Relaxed structures: GaS

Sheets with different numbers of (0001) layers were taken from layered GaS, stacked as in the bulk. Each sheet stands free in vacuum, and its atoms and in-plane lattice relaxed.

GaS (R-3m), relaxed in PBE+D3(BJ) (GPAW):
{"group": "R-3m", "cell": {"a": 3.617, "c": 23.079}, "sites": [["Ga", "6c", 0, 0, 0.0531], ["S", "6c", 0, 0, 0.2328]]}

GaS (R-3m), relaxed in vdW-DF-C09 (SIESTA):
{"group": "R-3m", "cell": {"a": 3.605, "c": 23.007}, "sites": [["Ga", "6c", 0, 0, 0.0532], ["S", "6c", 0, 0, 0.2316]]}

A sheet of GaS (R-3m), 1 layer, relaxed in PBE+D3(BJ) (GPAW):
4
Lattice="3.6157 0 0 -1.8078 3.1313 0 0 0 17.613" pbc="T T F"
S 0 2.088 6.478
Ga 0 0 7.579
Ga 0 0 10.034
S 1.808 1.044 11.134

A sheet of GaS (R-3m), 1 layer, relaxed in vdW-DF-C09 (SIESTA):
4
Lattice="3.5966 0 0 -1.7983 3.1148 0 0 0 17.613" pbc="T T F"
S 0 2.077 6.462
Ga 0 0 7.583
Ga 0 0 10.03
S 1.798 1.038 11.151

A sheet of GaS (R-3m), 2 layers, relaxed in PBE+D3(BJ) (GPAW):
8
Lattice="3.616 0 0 -1.808 3.1315 0 0 0 25.29" pbc="T T F"
S 0 2.088 6.462
Ga 0 0 7.563
Ga 0 0 10.016
S 1.808 1.044 11.112
S 0 0 14.178
Ga 1.808 1.044 15.274
Ga 1.808 1.044 17.727
S 0 2.088 18.828

A sheet of GaS (R-3m), 2 layers, relaxed in vdW-DF-C09 (SIESTA):
8
Lattice="3.6002 0 0 -1.8001 3.1179 0 0 0 25.29" pbc="T T F"
S 0 2.079 6.452
Ga 0 0 7.57
Ga 0 0 10.019
S 1.8 1.039 11.139
S 0 0 14.151
Ga 1.8 1.039 15.271
Ga 1.8 1.039 17.72
S 0 2.079 18.838

A sheet of GaS (R-3m), 3 layers, relaxed in PBE+D3(BJ) (GPAW):
12
Lattice="3.6153 0 0 -1.8077 3.131 0 0 0 32.9669" pbc="T T F"
S 0 2.087 6.449
Ga 0 0 7.549
Ga 0 0 10.001
S 1.808 1.044 11.098
S 0 0 14.163
Ga 1.808 1.044 15.258
Ga 1.808 1.044 17.709
S 0 2.087 18.804
S 1.808 1.044 21.869
Ga 0 2.087 22.966
Ga 0 2.087 25.418
S 0 0 26.518

A sheet of GaS (R-3m), 3 layers, relaxed in vdW-DF-C09 (SIESTA):
12
Lattice="3.602 0 0 -1.801 3.1195 0 0 0 32.9669" pbc="T T F"
S 0 2.08 6.461
Ga 0 0 7.579
Ga 0 0 10.027
S 1.801 1.04 11.145
S 0 0 14.141
Ga 1.801 1.04 15.259
Ga 1.801 1.04 17.708
S 0 2.08 18.826
S 1.801 1.04 21.822
Ga 0 2.08 22.94
Ga 0 2.08 25.388
S 0 0 26.506
